Relaxed structures: WMoRuNi

In WMoRuNi, every Ni atom was replaced by Co or Cu. Each began in the structure of WMoRuNi, and the atoms and the lattice relaxed within its symmetry.

WMoRuNi (Pmm2), relaxed in OFR2 (VASP):
{"group": "Pmm2", "cell": {"a": 2.742, "b": 4.308, "c": 4.666}, "sites": [["Mo", "1b", 0, 0.5, 0.816], ["Ni", "1c", 0.5, 0, 0.6778], ["Ru", "1d", 0.5, 0.5, 0.3348], ["W", "1a", 0, 0, 0.1714]]}

WMoRuCo (Pmm2), relaxed in r2SCAN (VASP):
{"group": "Pmm2", "cell": {"a": 2.741, "b": 4.343, "c": 4.652}, "sites": [["Co", "1c", 0.5, 0, 0.6839], ["Mo", "1b", 0, 0.5, 0.8116], ["Ru", "1d", 0.5, 0.5, 0.3263], ["W", "1a", 0, 0, 0.1783]]}

WMoRuCo (Pmm2), relaxed in OFR2 (VASP):
{"group": "Pmm2", "cell": {"a": 2.73, "b": 4.324, "c": 4.634}, "sites": [["Co", "1c", 0.5, 0, 0.6834], ["Mo", "1b", 0, 0.5, 0.8124], ["Ru", "1d", 0.5, 0.5, 0.3269], ["W", "1a", 0, 0, 0.1773]]}

WMoRuCu (Pmm2), relaxed in r2SCAN (VASP):
{"group": "Pmm2", "cell": {"a": 2.759, "b": 4.349, "c": 4.742}, "sites": [["Cu", "1c", 0.5, 0, 0.6689], ["Mo", "1b", 0, 0.5, 0.8217], ["Ru", "1d", 0.5, 0.5, 0.3419], ["W", "1a", 0, 0, 0.1674]]}

WMoRuCu (Pmm2), relaxed in OFR2 (VASP):
{"group": "Pmm2", "cell": {"a": 2.747, "b": 4.335, "c": 4.718}, "sites": [["Cu", "1c", 0.5, 0, 0.6692], ["Mo", "1b", 0, 0.5, 0.8219], ["Ru", "1d", 0.5, 0.5, 0.3413], ["W", "1a", 0, 0, 0.1676]]}
